Relaxed structures: Na3HF2

A uniaxial stress strained Na3HF2 along [001]. Positive strain is tensile. Indices refer to the conventional cell of the ordered crystal (Immm). On the cubic axes of the simpler crystal in which H and F aren't told apart, [001] is of the type <110>. The atoms and the rest of the lattice relaxed, so that the only stress is the imposed one.

Na3HF2 (Immm), relaxed in PBEsol (our DFT code):
{"group": "Immm", "cell": {"a": 3.311, "b": 4.668, "c": 9.921}, "sites": [["F", "4j", 0, 0.5, 0.3331], ["H", "2d", 0, 0.5, 0], ["Na", "2a", 0, 0, 0], ["Na", "4i", 0, 0, 0.3297]]}

Na3HF2 (Immm), relaxed in LDA (GPAW):
{"group": "Immm", "cell": {"a": 3.232, "b": 4.557, "c": 9.683}, "sites": [["F", "4j", 0, 0.5, 0.3332], ["H", "2d", 0, 0.5, 0], ["Na", "2a", 0, 0, 0], ["Na", "4i", 0, 0, 0.3299]]}

Na3HF2 (Immm), -1.6% uniaxial strain along [001], relaxed in r2SCAN (our DFT code):
{"group": "Immm", "cell": {"a": 3.306, "b": 4.653, "c": 9.711}, "sites": [["F", "4j", 0, 0.5, 0.3331], ["H", "2d", 0, 0.5, 0], ["Na", "2a", 0, 0, 0], ["Na", "4i", 0, 0, 0.3298]]}

Na3HF2 (Immm), -1.6% uniaxial strain along [001], relaxed in PBEsol (our DFT code):
{"group": "Immm", "cell": {"a": 3.326, "b": 4.681, "c": 9.763}, "sites": [["F", "4j", 0, 0.5, 0.3331], ["H", "2d", 0, 0.5, 0], ["Na", "2a", 0, 0, 0], ["Na", "4i", 0, 0, 0.3301]]}

Na3HF2 (Immm), -1.6% uniaxial strain along [001], relaxed in LDA (GPAW):
{"group": "Immm", "cell": {"a": 3.25, "b": 4.566, "c": 9.528}, "sites": [["F", "4j", 0, 0.5, 0.3332], ["H", "2d", 0, 0.5, 0], ["Na", "2a", 0, 0, 0], ["Na", "4i", 0, 0, 0.3302]]}

Na3HF2 (Immm), -0.8% uniaxial strain along [001], relaxed in r2SCAN (our DFT code):
{"group": "Immm", "cell": {"a": 3.298, "b": 4.647, "c": 9.79}, "sites": [["F", "4j", 0, 0.5, 0.3331], ["H", "2d", 0, 0.5, 0], ["Na", "2a", 0, 0, 0], ["Na", "4i", 0, 0, 0.3296]]}

Na3HF2 (Immm), -0.8% uniaxial strain along [001], relaxed in PBEsol (our DFT code):
{"group": "Immm", "cell": {"a": 3.318, "b": 4.675, "c": 9.842}, "sites": [["F", "4j", 0, 0.5, 0.3331], ["H", "2d", 0, 0.5, 0], ["Na", "2a", 0, 0, 0], ["Na", "4i", 0, 0, 0.3299]]}

Na3HF2 (Immm), -0.8% uniaxial strain along [001], relaxed in LDA (GPAW):
{"group": "Immm", "cell": {"a": 3.241, "b": 4.561, "c": 9.606}, "sites": [["F", "4j", 0, 0.5, 0.3332], ["H", "2d", 0, 0.5, 0], ["Na", "2a", 0, 0, 0], ["Na", "4i", 0, 0, 0.33]]}

Na3HF2 (Immm), +0.8% uniaxial strain along [001], relaxed in r2SCAN (our DFT code):
{"group": "Immm", "cell": {"a": 3.283, "b": 4.637, "c": 9.948}, "sites": [["F", "4j", 0, 0.5, 0.333], ["H", "2d", 0, 0.5, 0], ["Na", "2a", 0, 0, 0], ["Na", "4i", 0, 0, 0.3293]]}

Na3HF2 (Immm), +0.8% uniaxial strain along [001], relaxed in PBEsol (our DFT code):
{"group": "Immm", "cell": {"a": 3.304, "b": 4.662, "c": 10.001}, "sites": [["F", "4j", 0, 0.5, 0.3331], ["H", "2d", 0, 0.5, 0], ["Na", "2a", 0, 0, 0], ["Na", "4i", 0, 0, 0.3295]]}

Na3HF2 (Immm), +0.8% uniaxial strain along [001], relaxed in LDA (GPAW):
{"group": "Immm", "cell": {"a": 3.223, "b": 4.551, "c": 9.761}, "sites": [["F", "4j", 0, 0.5, 0.3332], ["H", "2d", 0, 0.5, 0], ["Na", "2a", 0, 0, 0], ["Na", "4i", 0, 0, 0.3297]]}

Na3HF2 (Immm), +1.6% uniaxial strain along [001], relaxed in r2SCAN (our DFT code):
{"group": "Immm", "cell": {"a": 3.276, "b": 4.631, "c": 10.027}, "sites": [["F", "4j", 0, 0.5, 0.333], ["H", "2d", 0, 0.5, 0], ["Na", "2a", 0, 0, 0], ["Na", "4i", 0, 0, 0.3291]]}

Na3HF2 (Immm), +1.6% uniaxial strain along [001], relaxed in PBEsol (our DFT code):
{"group": "Immm", "cell": {"a": 3.298, "b": 4.655, "c": 10.08}, "sites": [["F", "4j", 0, 0.5, 0.333], ["H", "2d", 0, 0.5, 0], ["Na", "2a", 0, 0, 0], ["Na", "4i", 0, 0, 0.3293]]}

Na3HF2 (Immm), +1.6% uniaxial strain along [001], relaxed in LDA (GPAW):
{"group": "Immm", "cell": {"a": 3.215, "b": 4.546, "c": 9.838}, "sites": [["F", "4j", 0, 0.5, 0.3332], ["H", "2d", 0, 0.5, 0], ["Na", "2a", 0, 0, 0], ["Na", "4i", 0, 0, 0.3295]]}

Na3HF2 (Immm), +1.6% uniaxial strain along [001], other dimensions held, relaxed in r2SCAN (our DFT code):
{"group": "Immm", "cell": {"a": 3.291, "b": 4.642, "c": 10.027}, "sites": [["F", "4j", 0, 0.5, 0.333], ["H", "2d", 0, 0.5, 0], ["Na", "2a", 0, 0, 0], ["Na", "4i", 0, 0, 0.3289]]}

Na3HF2 (Immm), +1.6% uniaxial strain along [001], other dimensions held, relaxed in PBEsol (our DFT code):
{"group": "Immm", "cell": {"a": 3.311, "b": 4.668, "c": 10.08}, "sites": [["F", "4j", 0, 0.5, 0.333], ["H", "2d", 0, 0.5, 0], ["Na", "2a", 0, 0, 0], ["Na", "4i", 0, 0, 0.3292]]}

Na3HF2 (Immm), +1.6% uniaxial strain along [001], other dimensions held, relaxed in LDA (GPAW):
{"group": "Immm", "cell": {"a": 3.232, "b": 4.557, "c": 9.838}, "sites": [["F", "4j", 0, 0.5, 0.3331], ["H", "2d", 0, 0.5, 0], ["Na", "2a", 0, 0, 0], ["Na", "4i", 0, 0, 0.3293]]}
